Relaxed structures: Si

Films of Si with (001) faces were cut to different thicknesses. Hydrogen caps every broken bond. The in-plane lattice was held at the bulk's, and all atoms relaxed.

The (001) surface of Si (Fd-3m), 4.1 Å film, hydrogen-capped, relaxed in LDA (VASP):
7
Lattice="3.8276 0 0 0 3.8276 0 0 0 17.4315" pbc="T T F"
H 0 1.158 6.461
H 0 2.669 6.461
Si 0 0 7.388
Si 1.914 0 8.716
Si 1.914 1.914 10.043
H 0.756 1.914 10.97
H 3.072 1.914 10.97

The (001) surface of Si (Fd-3m), 6.8 Å film, hydrogen-capped, relaxed in PBE (GPAW):
9
Lattice="3.8717 0 0 0 3.8717 0 0 0 20.1656" pbc="T T F"
H 0 1.151 6.442
H 0 2.721 6.442
Si 0 0 7.375
Si 1.936 0 8.717
Si 1.936 1.936 10.083
Si 0 1.936 11.448
Si 0 0 12.79
H 1.151 0 13.724
H 2.721 0 13.724

The (001) surface of Si (Fd-3m), 6.8 Å film, hydrogen-capped, relaxed in LDA (VASP):
9
Lattice="3.8276 0 0 0 3.8276 0 0 0 20.1656" pbc="T T F"
H 0 1.159 6.477
H 0 2.668 6.477
Si 0 0 7.405
Si 1.914 0 8.733
Si 1.914 1.914 10.083
Si 0 1.914 11.433
Si 0 0 12.761
H 1.159 0 13.688
H 2.668 0 13.688

The (001) surface of Si (Fd-3m), 9.6 Å film, hydrogen-capped, relaxed in LDA (VASP):
11
Lattice="3.8276 0 0 0 3.8276 0 0 0 22.8997" pbc="T T F"
H 0 1.16 6.492
H 0 2.668 6.492
Si 0 0 7.419
Si 1.914 0 8.748
Si 1.914 1.914 10.1
Si 0 1.914 11.45
Si 0 0 12.8
Si 1.914 0 14.151
Si 1.914 1.914 15.48
H 0.754 1.914 16.408
H 3.073 1.914 16.408

The (001) surface of Si (Fd-3m), 12.3 Å film, hydrogen-capped, relaxed in PBE (GPAW):
13
Lattice="3.8717 0 0 0 3.8717 0 0 0 25.6337" pbc="T T F"
H 0 1.151 6.44
H 0 2.721 6.44
Si 0 0 7.373
Si 1.936 0 8.716
Si 1.936 1.936 10.084
Si 0 1.936 11.45
Si 0 0 12.817
Si 1.936 0 14.184
Si 1.936 1.936 15.55
Si 0 1.936 16.917
Si 0 0 18.26
H 1.151 0 19.194
H 2.721 0 19.194

The (001) surface of Si (Fd-3m), 12.3 Å film, hydrogen-capped, relaxed in LDA (VASP):
13
Lattice="3.8276 0 0 0 3.8276 0 0 0 25.6337" pbc="T T F"
H 0 1.16 6.507
H 0 2.668 6.507
Si 0 0 7.434
Si 1.914 0 8.763
Si 1.914 1.914 10.115
Si 0 1.914 11.466
Si 0 0 12.817
Si 1.914 0 14.168
Si 1.914 1.914 15.519
Si 0 1.914 16.87
Si 0 0 18.2
H 1.16 0 19.127
H 2.668 0 19.127
